Relaxed structures: SnSb

Films of SnSb with (100) faces were cut to different thicknesses. Each has the bulk's composition, and bare surfaces. The in-plane lattice was held at the bulk's, and all atoms relaxed.

SnSb (I-4m2), relaxed in PBEsol:
{"group": "I-4m2", "cell": {"a": 5.945, "c": 3.133}, "sites": [["Sb", "2a", 0, 0, 0], ["Sn", "2c", 0, 0.5, 0.25]]}

The (100) surface of SnSb (I-4m2), 5.9 Å film, relaxed in PBEsol:
4
Lattice="5.9447 0 0 0 3.133 0 0 0 15.9723" pbc="T T F"
Sb 2.972 1.175 6.307
Sn 0 1.175 7.021
Sn 2.972 2.741 8.951
Sb 0 2.742 9.665

The (100) surface of SnSb (I-4m2), 8.9 Å film, relaxed in PBEsol:
6
Lattice="5.9447 0 0 0 3.133 0 0 0 18.9447" pbc="T T F"
Sn 0 0.66 6.524
Sb 2.972 1.63 6.591
Sb 0 0.111 9.472
Sn 2.972 2.357 9.472
Sn 0 0.66 12.421
Sb 2.972 1.63 12.354

The (100) surface of SnSb (I-4m2), 11.9 Å film, relaxed in PBEsol:
8
Lattice="5.9447 0 0 0 3.133 0 0 0 21.917" pbc="T T F"
Sb 2.972 0.392 6.141
Sn 0 0.388 6.719
Sn 2.972 0.393 9.091
Sb 0 0.393 9.631
Sb 2.972 1.959 12.286
Sn 0 1.96 12.826
Sn 2.972 1.955 15.198
Sb 0 1.959 15.776

The (100) surface of SnSb (I-4m2), 14.9 Å film, relaxed in PBEsol:
10
Lattice="5.9447 0 0 0 3.133 0 0 0 24.8893" pbc="T T F"
Sb 2.972 1.725 6.434
Sn 0 1.193 6.738
Sn 2.972 2.141 9.384
Sb 0 2.914 9.479
Sn 0 0.608 12.445
Sb 2.972 1.461 12.445
Sb 0 2.914 15.411
Sn 2.972 2.141 15.505
Sn 0 1.193 18.151
Sb 2.972 1.725 18.456
